Crystal record: TiSi2GeO8 (P-1)

This crystal was modelled from SnSi3O8 (C2/m; itself made from SiO2 by substitution) by replacing 33.3% of the Si by Ge in an ordered pattern, then replacing Sn by Ti.

Method
We optimised the atoms and lattice with plane-wave r2SCAN in VASP, keeping the symmetry. We then ran G0W0@PBE (VASP) on the result. For comparison we relaxed it with PBEsol (VASP).

Computing times, on virtual CPUs of a shared Intel Xeon server
Method | k-points | One run
r2SCAN (VASP) | 5×5×5 | 5.3 min on 1 CPU
PBEsol (VASP) | 5×5×5 | 2.8 min on 1 CPU
mBJ (VASP) | 5×5×5 | 17 min on 1 CPU
PBE0 (VASP) | 3×3×3 | 6.7 min on 4 CPUs
G0W0@PBE (VASP) | 2×2×3 | 7.5 min on 16 CPUs
One run is the wall time to compute the 12-atom cell from scratch, at fixed geometry with those k-points, plus any analysis of its bands, orbitals and charges, which differs between methods.

The G0W0@PBE gap is rough, as its k-mesh is coarse. A static permittivity above about 25 can be sensitive to the pseudopotential for Ti. Programs then differ by 10 to 40%, and two that agree can share an error.

Structure
data_TiSi2GeO8
_symmetry_space_group_name_H-M 'P-1'
_symmetry_Int_Tables_number 2
_cell_length_a 4.355
_cell_length_b 5.145
_cell_length_c 5.154
_cell_angle_alpha 66.28
_cell_angle_beta 89.46
_cell_angle_gamma 89.65
loop_
_atom_site_label
_atom_site_fract_x
_atom_site_fract_y
_atom_site_fract_z
O1 0.6706 0.3614 0.3345
O2 0.1851 0.1313 0.6693
O3 0.2923 0.1645 0.1426
O4 0.204 0.6701 0.1334
Ge1 0.5 0 0.5
Si1 0 0 0
Si2 0.5 0.5 0
Ti1 0 0.5 0.5

Stability
At 0 K, PBEsol finds no imaginary vibration at the zone centre.

Properties
Property | r2SCAN | G0W0@PBE | PBEsol
Band gap (eV) | 2.21 | 3.84 | 1.70
Formation energy (eV/atom) | −2.712 | n/a | −2.598
Volume per atom (Å³) | 8.81 | n/a | 8.85
Mean static permittivity | n/a | n/a | 35.5
Bulk modulus (GPa) | n/a | n/a | 258

In r2SCAN the gap is direct; the valence edge is mainly O p; the conduction edge is mainly Ti d.